Relaxed structures: Ga2S2Te

In Ga2S2Te, every Ga atom was replaced by As or Sb. Each began in the structure of Ga2S2Te, and the atoms and the lattice relaxed within its symmetry.

As2S2Te (I41md), unstable to distortion according to a learned potential, relaxed in PBEsol (GPAW) (doubtful):
{"group": "I4_1md", "cell": {"a": 7.941, "c": 8.581}, "sites": [["As", "8b", 0, 0.3228, 0.1141], ["S", "8b", 0, 0.2836, 0.8561], ["Te", "4a", 0, 0, 0.2179]]}

Sb2S2Te (I41md), unstable to distortion according to a learned potential, relaxed in PBE (VASP) (doubtful: it relaxed to a cell whose proportions differ from the given one's by over 8%):
{"group": "I4_1md", "cell": {"a": 6.916, "c": 15.67}, "sites": [["S", "8b", 0, 0.2501, 0.6188], ["Sb", "8b", 0, 0.2501, 0.8408], ["Te", "4a", 0, 0, 0.9892]]}

As2S2Te (I41md), held on the lattice of Ga2S2Te, relaxed in PBEsol (GPAW) (doubtful):
{"group": "I4_1md", "cell": {"a": 7.081, "c": 10.162}, "sites": [["As", "8b", 0, 0.2556, 0.8376], ["S", "8b", 0, 0.2377, 0.583], ["Te", "4a", 0, 0, 0.0671]]}
